Cs2Ga2Cl3F3 (R3m)

Cs2Ga2Cl3F3 was built from Cs2Tl2Cl3F3 (R3m; itself made from CsTlF3 by substitution) by replacing Tl by Ga.

Structure relaxed by PBE in the program GPAW. Also run on that structure: the hybrid HSE06 (VASP) and r2SCAN (VASP). Relaxed separately: the machine-learned potential PET-MAD-S 1.6+D3(BJ).

Computing times, on virtual CPUs of a shared server
Method | k-points | One run
PBE (GPAW) | 4×4×4 | 2.1 min on 2 CPUs
r2SCAN (VASP) | 4×4×4 | not given
HSE06 (VASP) | 2×2×2 | not given
PET-MAD-S 1.6+D3(BJ) | n/a | under 1 s on 1 CPU
One run is the wall time to compute the 10-atom cell from scratch, at fixed geometry with those k-points, plus any analysis of its bands, orbitals and charges, which differs between methods.

A machine-learned potential finds that this structure, once disturbed, distorts and gains at least 11 meV per atom.

The crystal is trigonal (R3m). Its primitive cell in POSCAR format:
Cs2Ga2Cl3F3
1.0
3.5685 2.0603 5.6742
-3.5685 2.0603 5.6742
0 -4.1205 5.6742
F Cl Cs Ga
3 3 2 2
Direct
0.793 0.793 0.1848
0.793 0.1848 0.793
0.1848 0.793 0.793
0.2321 0.7564 0.2321
0.7564 0.2321 0.2321
0.2321 0.2321 0.7564
0.2468 0.2468 0.2468
0.7598 0.7598 0.7598
0.5166 0.5166 0.5166
0.9854 0.9854 0.9854

Ga has 3 Cl at 2.47 to 2.86 and 3 F at 1.93 to 2.80 Å.

Property | Method and value
Band gap (eV) | PBE gives 3.12, HSE06 gives 4.17, r2SCAN gives 3.53
Formation energy (eV/atom) | PBE gives −1.978, PET-MAD-S 1.6+D3(BJ) gives −2.219
Volume per atom (Å³) | PBE gives 25.03, PET-MAD-S 1.6+D3(BJ) gives 23.55
Harmonic-mean hole mass (m_e) | PBE gives 1.66

In PBE the gap is indirect; the valence edge is mainly Ga s and Cl p; the conduction edge is mainly Ga s and Ga p.

At 0 K, PET-MAD-S 1.6+D3(BJ) finds it unstable, with imaginary vibration at the zone centre (down to 39i cm⁻¹).